Relaxed structures: Na2SO4

In Na2SO4, every S atom was replaced by Se or Te. Each began in the structure of Na2SO4, and the atoms and the lattice relaxed within its symmetry.

Na2SeO4 (Fddd), held on the lattice of Na2SO4, relaxed in PBE (VASP):
{"group": "Fddd", "origin": 2, "cell": {"a": 5.932, "b": 9.956, "c": 12.466}, "sites": [["Na", "16f", 0.125, 0.3091, 0.125], ["O", "32h", 0.0345, 0.2729, 0.9492], ["Se", "8b", 0.125, 0.125, 0.625]]}
